Relaxed structures: ZnGeN2

Films of ZnGeN2 with (010) faces were cut to different thicknesses. Each has the bulk's composition, and bare surfaces. Indices refer to the conventional cell of the ordered crystal (P21/c). The in-plane lattice was held at the bulk's, and all atoms relaxed.

The (010) surface of ZnGeN2 (P21/c), 6.4 Å film, relaxed in PBEsol (GPAW):
16
Lattice="5.4847 0.0038 0 -0.1067 5.4815 0 0 0 17.8102" pbc="T T F"
N 2.328 0.957 6.452
N 0.493 3.82 6.665
Zn 0.706 1.917 6.776
Ge 2.058 4.732 6.866
Zn 3.286 1.815 7.914
N 3.233 3.82 7.958
Ge 4.929 4.576 7.997
N 5.057 0.993 8.112
N 0.321 4.492 9.699
Ge 0.449 0.909 9.813
N 2.145 1.665 9.852
Zn 2.092 3.67 9.896
Ge 3.321 0.754 10.944
Zn 4.672 3.568 11.034
N 4.885 1.665 11.146
N 3.05 4.528 11.358

The (010) surface of ZnGeN2 (P21/c), 9.6 Å film, relaxed in PBEsol (GPAW):
24
Lattice="5.4847 0.0038 0 -0.1067 5.4815 0 0 0 20.9957" pbc="T T F"
N 2.313 0.94 6.439
N 0.474 3.799 6.675
Zn 0.686 1.894 6.773
Ge 2.04 4.714 6.844
N 3.216 3.801 7.949
Zn 3.241 1.757 7.96
Ge 4.912 4.554 8.012
N 5.034 0.978 8.114
N 0.319 4.482 9.7
Ge 0.431 0.906 9.796
N 2.153 1.627 9.807
Zn 2.128 3.659 9.767
Ge 3.173 0.908 11.199
N 4.895 1.629 11.189
Zn 4.87 3.661 11.229
N 3.062 4.484 11.296
N 2.292 0.976 12.882
Zn 0.499 1.755 13.036
N 0.473 3.799 13.046
Ge 2.17 4.552 12.984
Zn 3.429 1.895 14.223
Ge 4.782 4.716 14.151
N 3.216 3.8 14.32
N 5.056 0.942 14.557

The (010) surface of ZnGeN2 (P21/c), 12.7 Å film, relaxed in PBEsol (GPAW):
32
Lattice="5.4847 0.0038 0 -0.1067 5.4815 0 0 0 24.1811" pbc="T T F"
N 2.327 0.956 6.44
N 0.487 3.815 6.664
Zn 0.699 1.911 6.763
Ge 2.053 4.73 6.843
N 3.229 3.817 7.948
Zn 3.255 1.773 7.96
Ge 4.926 4.569 8.003
N 5.048 0.995 8.105
N 0.337 4.498 9.686
Ge 0.448 0.92 9.783
N 2.169 1.641 9.812
Zn 2.144 3.674 9.768
Ge 3.188 0.926 11.21
N 4.905 1.649 11.17
Zn 4.9 3.711 11.243
N 3.081 4.497 11.3
N 2.298 0.988 12.882
Zn 0.479 1.775 12.938
N 0.473 3.836 13.012
Ge 2.19 4.559 12.971
Zn 3.234 1.811 14.413
N 3.209 3.844 14.369
Ge 4.93 4.565 14.398
N 5.041 0.988 14.495
N 0.33 4.491 16.076
Ge 0.452 0.917 16.178
N 2.149 1.668 16.233
Zn 2.124 3.712 16.221
Ge 3.325 0.755 17.339
Zn 4.679 3.575 17.418
N 4.892 1.67 17.517
N 3.051 4.529 17.741

The (010) surface of ZnGeN2 (P21/c), 15.9 Å film, relaxed in PBEsol (GPAW):
40
Lattice="5.4847 0.0038 0 -0.1067 5.4815 0 0 0 27.3665" pbc="T T F"
N 2.318 0.947 6.435
N 0.477 3.807 6.661
Zn 0.69 1.902 6.759
Ge 2.042 4.722 6.841
N 3.219 3.808 7.944
Zn 3.246 1.764 7.955
Ge 4.916 4.559 8
N 5.04 0.986 8.102
N 0.328 4.487 9.684
Ge 0.441 0.91 9.779
N 2.163 1.631 9.806
Zn 2.136 3.664 9.762
Ge 3.181 0.917 11.203
N 4.899 1.638 11.167
Zn 4.892 3.7 11.242
N 3.074 4.486 11.293
N 2.287 0.978 12.87
Zn 0.469 1.765 12.938
N 0.463 3.828 13.015
Ge 2.18 4.55 12.96
Zn 3.211 1.767 14.428
N 3.206 3.83 14.352
Ge 4.922 4.552 14.406
N 5.029 0.98 14.496
Zn 2.15 3.698 16.125
N 0.331 4.484 16.074
Ge 0.439 0.915 16.163
N 2.156 1.636 16.199
Ge 3.184 0.912 17.587
N 4.905 1.633 17.561
Zn 4.878 3.666 17.604
N 3.07 4.489 17.683
N 2.298 0.984 19.264
Zn 0.504 1.762 19.411
N 0.477 3.806 19.423
Ge 2.174 4.557 19.366
Ge 4.784 4.724 20.526
Zn 3.433 1.904 20.608
N 3.219 3.809 20.705
N 5.061 0.949 20.931
